Relaxed structures: Zr2SSe2Te

In Zr2SSe2Te, every Zr atom was replaced by Ti, Ge or Mo. Each began in the structure of Zr2SSe2Te, and the atoms and the lattice relaxed within its symmetry.

Zr2SSe2Te (P3m1), relaxed in r2SCAN+rVV10 (our DFT code):
{"group": "P3m1", "cell": {"a": 3.803, "c": 12.554}, "sites": [["S", "1a", 0, 0, 0.3785], ["Se", "1c", "2/3", "1/3", 0.1379], ["Se", "1c", "2/3", "1/3", 0.6131], ["Te", "1a", 0, 0, 0.8666], ["Zr", "1b", "1/3", "2/3", 0.0175], ["Zr", "1b", "1/3", "2/3", 0.4864]]}

Zr2SSe2Te (P3m1), relaxed in LDA (GPAW):
{"group": "P3m1", "cell": {"a": 3.683, "c": 12.111}, "sites": [["S", "1a", 0, 0, 0.3733], ["Se", "1c", "2/3", "1/3", 0.1438], ["Se", "1c", "2/3", "1/3", 0.6206], ["Te", "1a", 0, 0, 0.8583], ["Zr", "1b", "1/3", "2/3", 0.0168], ["Zr", "1b", "1/3", "2/3", 0.4872]]}

Zr2SSe2Te (P3m1), relaxed in BEEF-vdW (VASP):
{"group": "P3m1", "cell": {"a": 3.819, "c": 13.41}, "sites": [["S", "1a", 0, 0, 0.3861], ["Se", "1c", "2/3", "1/3", 0.1302], ["Se", "1c", "2/3", "1/3", 0.6081], ["Te", "1a", 0, 0, 0.8721], ["Zr", "1b", "1/3", "2/3", 0.016], ["Zr", "1b", "1/3", "2/3", 0.4874]]}

Ti2SSe2Te (P3m1), relaxed in r2SCAN+rVV10 (our DFT code):
{"group": "P3m1", "cell": {"a": 3.558, "c": 12.429}, "sites": [["S", "1a", 0, 0, 0.3775], ["Se", "1c", "2/3", "1/3", 0.1382], ["Se", "1c", "2/3", "1/3", 0.6077], ["Te", "1a", 0, 0, 0.8722], ["Ti", "1b", "1/3", "2/3", 0.022], ["Ti", "1b", "1/3", "2/3", 0.4825]]}

Ti2SSe2Te (P3m1), relaxed in LDA (GPAW):
{"group": "P3m1", "cell": {"a": 3.452, "c": 11.863}, "sites": [["S", "1a", 0, 0, 0.3713], ["Se", "1c", "2/3", "1/3", 0.145], ["Se", "1c", "2/3", "1/3", 0.616], ["Te", "1a", 0, 0, 0.8634], ["Ti", "1b", "1/3", "2/3", 0.0207], ["Ti", "1b", "1/3", "2/3", 0.4836]]}

Ti2SSe2Te (P3m1), relaxed in BEEF-vdW (VASP):
{"group": "P3m1", "cell": {"a": 3.583, "c": 13.224}, "sites": [["S", "1a", 0, 0, 0.3854], ["Se", "1c", "2/3", "1/3", 0.1304], ["Se", "1c", "2/3", "1/3", 0.6038], ["Te", "1a", 0, 0, 0.877], ["Ti", "1b", "1/3", "2/3", 0.0199], ["Ti", "1b", "1/3", "2/3", 0.4836]]}

Ge2SSe2Te (P3m1), relaxed in rVV10 (our DFT code):
{"group": "P3m1", "cell": {"a": 3.632, "c": 12.745}, "sites": [["Ge", "1b", "1/3", "2/3", 0.0352], ["Ge", "1b", "1/3", "2/3", 0.4837], ["S", "1a", 0, 0, 0.3737], ["Se", "1c", "2/3", "1/3", 0.1512], ["Se", "1c", "2/3", "1/3", 0.6057], ["Te", "1a", 0, 0, 0.8505]]}

Ge2SSe2Te (P3m1), relaxed in LDA (GPAW):
{"group": "P3m1", "cell": {"a": 3.516, "c": 12.01}, "sites": [["Ge", "1b", "1/3", "2/3", 0.028], ["Ge", "1b", "1/3", "2/3", 0.4845], ["S", "1a", 0, 0, 0.3704], ["Se", "1c", "2/3", "1/3", 0.1504], ["Se", "1c", "2/3", "1/3", 0.6109], ["Te", "1a", 0, 0, 0.8557]]}

Ge2SSe2Te (P3m1), relaxed in BEEF-vdW (VASP):
{"group": "P3m1", "cell": {"a": 3.607, "c": 13.478}, "sites": [["Ge", "1b", "1/3", "2/3", 0.027], ["Ge", "1b", "1/3", "2/3", 0.4894], ["S", "1a", 0, 0, 0.3873], ["Se", "1c", "2/3", "1/3", 0.1363], ["Se", "1c", "2/3", "1/3", 0.6029], ["Te", "1a", 0, 0, 0.8572]]}

Mo2SSe2Te (P3m1), unstable to distortion according to a learned potential, relaxed in r2SCAN+rVV10 (our DFT code):
{"group": "P3m1", "cell": {"a": 3.341, "c": 13.078}, "sites": [["Mo", "1b", "1/3", "2/3", 0.0226], ["Mo", "1b", "1/3", "2/3", 0.4801], ["S", "1a", 0, 0, 0.3683], ["Se", "1c", "2/3", "1/3", 0.147], ["Se", "1c", "2/3", "1/3", 0.6089], ["Te", "1a", 0, 0, 0.8732]]}

Mo2SSe2Te (P3m1), unstable to distortion according to a learned potential, relaxed in rVV10 (our DFT code):
{"group": "P3m1", "cell": {"a": 3.391, "c": 13.092}, "sites": [["Mo", "1b", "1/3", "2/3", 0.0222], ["Mo", "1b", "1/3", "2/3", 0.4801], ["S", "1a", 0, 0, 0.3672], ["Se", "1c", "2/3", "1/3", 0.1488], ["Se", "1c", "2/3", "1/3", 0.6115], ["Te", "1a", 0, 0, 0.8702]]}

Mo2SSe2Te (P3m1), unstable to distortion according to a learned potential, relaxed in LDA (GPAW):
{"group": "P3m1", "cell": {"a": 3.26, "c": 12.762}, "sites": [["Mo", "1b", "1/3", "2/3", 0.0259], ["Mo", "1b", "1/3", "2/3", 0.4766], ["S", "1a", 0, 0, 0.3609], ["Se", "1c", "2/3", "1/3", 0.154], ["Se", "1c", "2/3", "1/3", 0.6102], ["Te", "1a", 0, 0, 0.8725]]}

Mo2SSe2Te (P3m1), unstable to distortion according to a learned potential, relaxed in BEEF-vdW (VASP):
{"group": "P3m1", "cell": {"a": 3.348, "c": 13.862}, "sites": [["Mo", "1b", "1/3", "2/3", 0.0199], ["Mo", "1b", "1/3", "2/3", 0.4822], ["S", "1a", 0, 0, 0.375], ["Se", "1c", "2/3", "1/3", 0.1399], ["Se", "1c", "2/3", "1/3", 0.6066], ["Te", "1a", 0, 0, 0.8764]]}

Ge2SSe2Te (P3m1), held on the lattice of Zr2SSe2Te, relaxed in r2SCAN+rVV10 (our DFT code):
{"group": "P3m1", "cell": {"a": 3.803, "c": 12.554}, "sites": [["Ge", "1b", "1/3", "2/3", 0.0225], ["Ge", "1b", "1/3", "2/3", 0.4835], ["S", "1a", 0, 0, 0.3795], ["Se", "1c", "2/3", "1/3", 0.1367], ["Se", "1c", "2/3", "1/3", 0.5978], ["Te", "1a", 0, 0, 0.8801]]}

Ge2SSe2Te (P3m1), held on the lattice of Zr2SSe2Te, relaxed in rVV10 (our DFT code):
{"group": "P3m1", "cell": {"a": 3.827, "c": 12.562}, "sites": [["Ge", "1b", "1/3", "2/3", 0.0361], ["Ge", "1b", "1/3", "2/3", 0.4805], ["S", "1a", 0, 0, 0.3706], ["Se", "1c", "2/3", "1/3", 0.1512], ["Se", "1c", "2/3", "1/3", 0.6009], ["Te", "1a", 0, 0, 0.8607]]}

Ge2SSe2Te (P3m1), held on the lattice of Zr2SSe2Te, relaxed in LDA (GPAW):
{"group": "P3m1", "cell": {"a": 3.683, "c": 12.117}, "sites": [["Ge", "1b", "1/3", "2/3", 0.0295], ["Ge", "1b", "1/3", "2/3", 0.4789], ["S", "1a", 0, 0, 0.3686], ["Se", "1c", "2/3", "1/3", 0.1484], ["Se", "1c", "2/3", "1/3", 0.5995], ["Te", "1a", 0, 0, 0.8751]]}

Ge2SSe2Te (P3m1), held on the lattice of Zr2SSe2Te, relaxed in BEEF-vdW (VASP):
{"group": "P3m1", "cell": {"a": 3.819, "c": 13.417}, "sites": [["Ge", "1b", "1/3", "2/3", 0.0221], ["Ge", "1b", "1/3", "2/3", 0.4853], ["S", "1a", 0, 0, 0.3859], ["Se", "1c", "2/3", "1/3", 0.1302], ["Se", "1c", "2/3", "1/3", 0.5952], ["Te", "1a", 0, 0, 0.8813]]}
